Relaxed structures: RbLiGeF6

Biaxial strain was applied to RbLiGeF6 in the (11-20) plane. Positive strain is tensile. Indices refer to the conventional cell of the ordered crystal (P312). The atoms and the rest of the lattice relaxed, so that the only stress is the imposed one.

RbLiGeF6 (P312), relaxed in HSE06 (VASP):
{"group": "P312", "cell": {"a": 5.192, "c": 6.078}, "sites": [["F", "6l", 0.3956, 0.0353, 0.6701], ["Ge", "1f", "2/3", "1/3", 0.5], ["Li", "1d", "1/3", "2/3", 0.5], ["Rb", "1a", 0, 0, 0]]}

RbLiGeF6 (P312), relaxed in r2SCAN (VASP):
{"group": "P312", "cell": {"a": 5.116, "c": 6.07}, "sites": [["F", "6l", 0.3909, 0.0302, 0.671], ["Ge", "1f", "2/3", "1/3", 0.5], ["Li", "1d", "1/3", "2/3", 0.5], ["Rb", "1a", 0, 0, 0]]}

RbLiGeF6 (P312), relaxed in WC (GPAW):
{"group": "P312", "cell": {"a": 5.233, "c": 6.004}, "sites": [["F", "6l", 0.3952, 0.0353, 0.6743], ["Ge", "1f", "2/3", "1/3", 0.5], ["Li", "1d", "1/3", "2/3", 0.5], ["Rb", "1a", 0, 0, 0]]}

RbLiGeF6 (P312), relaxed in PBEsol+D3 (SIESTA):
{"group": "P312", "cell": {"a": 5.118, "c": 5.956}, "sites": [["F", "6l", 0.3909, 0.0253, 0.6778], ["Ge", "1f", "2/3", "1/3", 0.5], ["Li", "1d", "1/3", "2/3", 0.5], ["Rb", "1a", 0, 0, 0]]}

RbLiGeF6 (P312), +1% biaxial strain in the (11-20) plane, relaxed in HSE06 (VASP):
{"group": "C2", "cell": {"a": 5.152, "b": 9.084, "c": 6.14, "beta": 90.43}, "sites": [["F", "4c", 0.1222, 0.5189, 0.3316], ["F", "4c", 0.1618, 0.8013, 0.3319], ["F", "4c", 0.2127, 0.18, 0.3307], ["Ge", "2b", 0, 0.6664, 0.5], ["Li", "2b", 0, 0.3346, 0.5], ["Rb", "2a", 0, 0.9986, 0]]}

RbLiGeF6 (P312), +1% biaxial strain in the (11-20) plane, relaxed in PBEsol (VASP):
{"group": "C2", "cell": {"a": 5.131, "b": 9.052, "c": 6.06, "beta": 90.44}, "sites": [["F", "4c", 0.123, 0.5173, 0.328], ["F", "4c", 0.1635, 0.8026, 0.3281], ["F", "4c", 0.2094, 0.1803, 0.3273], ["Ge", "2b", 0, 0.6664, 0.5], ["Li", "2b", 0, 0.3347, 0.5], ["Rb", "2a", 0, 0.9985, 0]]}

RbLiGeF6 (P312), +1% biaxial strain in the (11-20) plane, relaxed in r2SCAN (VASP):
{"group": "C2", "cell": {"a": 5.075, "b": 8.95, "c": 6.13, "beta": 90.43}, "sites": [["F", "4c", 0.1241, 0.5163, 0.3306], ["F", "4c", 0.1639, 0.8037, 0.3308], ["F", "4c", 0.2072, 0.1802, 0.3303], ["Ge", "2b", 0, 0.6663, 0.5], ["Li", "2b", 0, 0.3344, 0.5], ["Rb", "2a", 0, 0.9989, 0]]}

RbLiGeF6 (P312), +1% biaxial strain in the (11-20) plane, relaxed in PBEsol+D3 (SIESTA):
{"group": "C2", "cell": {"a": 5.067, "b": 8.952, "c": 6.015, "beta": 90.57}, "sites": [["F", "4c", 0.1211, 0.5137, 0.3237], ["F", "4c", 0.1681, 0.8037, 0.3239], ["F", "4c", 0.2035, 0.1825, 0.3239], ["Ge", "2b", 0, 0.6663, 0.5], ["Li", "2b", 0, 0.3351, 0.5], ["Rb", "2a", 0, 0.9988, 0]]}

RbLiGeF6 (P312), +2% biaxial strain in the (11-20) plane, relaxed in HSE06 (VASP):
{"group": "C2", "cell": {"a": 5.116, "b": 9.174, "c": 6.201, "beta": 90.81}, "sites": [["F", "4c", 0.1226, 0.52, 0.3334], ["F", "4c", 0.1615, 0.8004, 0.3339], ["F", "4c", 0.2105, 0.1797, 0.3313], ["Ge", "2b", 0, 0.6662, 0.5], ["Li", "2b", 0, 0.3363, 0.5], ["Rb", "2a", 0, 0.9971, 0]]}

RbLiGeF6 (P312), +2% biaxial strain in the (11-20) plane, relaxed in PBEsol (VASP):
{"group": "C2", "cell": {"a": 5.092, "b": 9.142, "c": 6.12, "beta": 90.89}, "sites": [["F", "4c", 0.1227, 0.5184, 0.3295], ["F", "4c", 0.1622, 0.8018, 0.3298], ["F", "4c", 0.2061, 0.18, 0.3285], ["Ge", "2b", 0, 0.6662, 0.5], ["Li", "2b", 0, 0.3361, 0.5], ["Rb", "2a", 0, 0.9974, 0]]}

RbLiGeF6 (P312), +2% biaxial strain in the (11-20) plane, relaxed in r2SCAN (VASP):
{"group": "C2", "cell": {"a": 5.033, "b": 9.039, "c": 6.191, "beta": 90.9}, "sites": [["F", "4c", 0.1238, 0.5174, 0.332], ["F", "4c", 0.1626, 0.8027, 0.3324], ["F", "4c", 0.2038, 0.1797, 0.3314], ["Ge", "2b", 0, 0.666, 0.5], ["Li", "2b", 0, 0.3372, 0.5], ["Rb", "2a", 0, 0.9971, 0]]}

RbLiGeF6 (P312), +2% biaxial strain in the (11-20) plane, relaxed in PBEsol+D3 (SIESTA):
{"group": "C2", "cell": {"a": 5.017, "b": 9.041, "c": 6.075, "beta": 91.23}, "sites": [["F", "4c", 0.1185, 0.5147, 0.3242], ["F", "4c", 0.1643, 0.8029, 0.3249], ["F", "4c", 0.1973, 0.1818, 0.3268], ["Ge", "2b", 0, 0.6658, 0.5], ["Li", "2b", 0, 0.3367, 0.5], ["Rb", "2a", 0, 0.9988, 0]]}

RbLiGeF6 (P312), +3% biaxial strain in the (11-20) plane, relaxed in HSE06 (VASP):
{"group": "C2", "cell": {"a": 5.082, "b": 9.263, "c": 6.262, "beta": 91.22}, "sites": [["F", "4c", 0.1223, 0.5213, 0.3348], ["F", "4c", 0.1606, 0.7996, 0.3357], ["F", "4c", 0.2079, 0.1795, 0.3322], ["Ge", "2b", 0, 0.666, 0.5], ["Li", "2b", 0, 0.3369, 0.5], ["Rb", "2a", 0, 0.9962, 0]]}

RbLiGeF6 (P312), +3% biaxial strain in the (11-20) plane, relaxed in PBEsol (VASP):
{"group": "C2", "cell": {"a": 5.054, "b": 9.231, "c": 6.181, "beta": 91.35}, "sites": [["F", "4c", 0.1224, 0.5196, 0.331], ["F", "4c", 0.1609, 0.8009, 0.3316], ["F", "4c", 0.203, 0.1797, 0.3296], ["Ge", "2b", 0, 0.6659, 0.5], ["Li", "2b", 0, 0.3373, 0.5], ["Rb", "2a", 0, 0.9965, 0]]}

RbLiGeF6 (P312), +3% biaxial strain in the (11-20) plane, relaxed in r2SCAN (VASP):
{"group": "C2", "cell": {"a": 4.997, "b": 9.127, "c": 6.252, "beta": 91.34}, "sites": [["F", "4c", 0.1234, 0.5186, 0.3335], ["F", "4c", 0.1611, 0.802, 0.334], ["F", "4c", 0.2006, 0.1796, 0.3327], ["Ge", "2b", 0, 0.6659, 0.5], ["Li", "2b", 0, 0.3375, 0.5], ["Rb", "2a", 0, 0.9964, 0]]}

RbLiGeF6 (P312), +3% biaxial strain in the (11-20) plane, relaxed in WC (GPAW):
{"group": "C2", "cell": {"a": 5.112, "b": 9.335, "c": 6.184, "beta": 91.33}, "sites": [["F", "4c", 0.1221, 0.5211, 0.3308], ["F", "4c", 0.1589, 0.7998, 0.3315], ["F", "4c", 0.2056, 0.1791, 0.3293], ["Ge", "2b", 0, 0.6659, 0.5], ["Li", "2b", 0, 0.3371, 0.5], ["Rb", "2a", 0, 0.9969, 0]]}

RbLiGeF6 (P312), +3% biaxial strain in the (11-20) plane, relaxed in PBEsol+D3 (SIESTA):
{"group": "C2", "cell": {"a": 4.968, "b": 9.13, "c": 6.136, "beta": 91.88}, "sites": [["F", "4c", 0.1168, 0.5158, 0.3252], ["F", "4c", 0.1615, 0.8022, 0.3262], ["F", "4c", 0.192, 0.1813, 0.3287], ["Ge", "2b", 0, 0.6654, 0.5], ["Li", "2b", 0, 0.3383, 0.5], ["Rb", "2a", 0, 0.9977, 0]]}

RbLiGeF6 (P312), +3% biaxial strain in the (11-20) plane, other dimensions held, relaxed in HSE06 (VASP):
{"group": "C2", "cell": {"a": 5.192, "b": 9.263, "c": 6.262, "beta": 90.0}, "sites": [["F", "4c", 0.1242, 0.4787, 0.6647], ["F", "4c", 0.1627, 0.2006, 0.6644], ["F", "4c", 0.217, 0.8205, 0.6673], ["Ge", "2b", 0, 0.3336, 0.5], ["Li", "2b", 0, 0.6644, 0.5], ["Rb", "2a", 0, 0.0024, 0]]}

RbLiGeF6 (P312), +3% biaxial strain in the (11-20) plane, other dimensions held, relaxed in PBEsol (VASP):
{"group": "C2", "cell": {"a": 5.174, "b": 9.231, "c": 6.18, "beta": 90.0}, "sites": [["F", "4c", 0.1246, 0.4803, 0.6684], ["F", "4c", 0.1637, 0.1993, 0.6683], ["F", "4c", 0.2133, 0.8202, 0.67], ["Ge", "2b", 0, 0.3336, 0.5], ["Li", "2b", 0, 0.6648, 0.5], ["Rb", "2a", 0, 0.002, 0]]}

RbLiGeF6 (P312), +3% biaxial strain in the (11-20) plane, other dimensions held, relaxed in r2SCAN (VASP):
{"group": "C2", "cell": {"a": 5.116, "b": 9.127, "c": 6.252, "beta": 90.0}, "sites": [["F", "4c", 0.1256, 0.4814, 0.6658], ["F", "4c", 0.1643, 0.1983, 0.6658], ["F", "4c", 0.2111, 0.8204, 0.6672], ["Ge", "2b", 0, 0.3337, 0.5], ["Li", "2b", 0, 0.6639, 0.5], ["Rb", "2a", 0, 0.0023, 0]]}

RbLiGeF6 (P312), +3% biaxial strain in the (11-20) plane, other dimensions held, relaxed in PBEsol+D3 (SIESTA):
{"group": "C2", "cell": {"a": 5.117, "b": 9.13, "c": 6.134, "beta": 90.0}, "sites": [["F", "4c", 0.1218, 0.4841, 0.6731], ["F", "4c", 0.1673, 0.1981, 0.6733], ["F", "4c", 0.2068, 0.8183, 0.6719], ["Ge", "2b", 0, 0.3338, 0.5], ["Li", "2b", 0, 0.6643, 0.5], ["Rb", "2a", 0, 0.0009, 0]]}
